CdYCu (P-62m)

CdYCu was built from MgYCu (P-62m) by replacing Mg by Cd.

How was it computed?
Our DFT code relaxed the cell in r2SCAN, with our DFT code's soft PAW datasets, plane waves to 500 eV, Gaussian smearing of 0.1 eV. A copy was also relaxed with the hybrid HSEsol (our DFT code), PBEsol (our DFT code) and the machine-learned potential PET-MAD-S 1.6.

Computing times, on virtual CPUs of a shared AMD EPYC server
Method | k-points | One run
r2SCAN (our DFT code) | 5×5×8 | 73 s on 1 CPU
PBEsol (our DFT code) | 5×5×8 | 58 s on 1 CPU
LAK (VASP) | 5×5×8 | not given
OFR2 (VASP) | 5×5×8 | not given
HSEsol (our DFT code) | 5×5×8 | 60 s on 8 CPUs
PET-MAD-S 1.6 | n/a | under 1 s on 1 CPU
One run is the wall time to compute the 9-atom cell from scratch, at fixed geometry with those k-points, plus any analysis of its bands, orbitals and charges, which differs between methods.

r2SCAN: This metal's shear constants change too much with the k-mesh or smearing to give. HSEsol tends to make a metal's bands too wide and its moments too large, so a GGA is often nearer to measurement. HSEsol is HSE06's screened hybrid on PBEsol in place of PBE. The density of states is a broadened average over interpolated bands, and can be 20% or more from the value at the Fermi level itself.

Where are the atoms?
The crystal is hexagonal, P-62m (No. 189), with a = 7.420 Å, c = 3.904 Å. Its sites are Cd 3g (0, 0.2491, 1/2); Cu 1a (0, 0, 0), 2d (1/3, 2/3, 1/2); Y 3f (0, 0.5880, 0).

What does the calculation predict?
Property | r2SCAN | HSEsol | PBEsol | PET-MAD-S 1.6
Formation energy (eV/atom) | −0.339 | n/a | −0.327 | −0.344
Volume per atom (Å³) | 20.68 | 20.36 | 20.01 | 20.67
Bulk modulus (GPa) | 79 | n/a | 83 | 68
Density of states within 0.4 eV of E_F (states/eV per atom) | 0.67 | 0.56 | 0.71 | n/a

It has no band gap in r2SCAN. It has none in HSEsol either.

What is known of its stability?
At 0 K, PBEsol finds no imaginary vibration at the zone centre.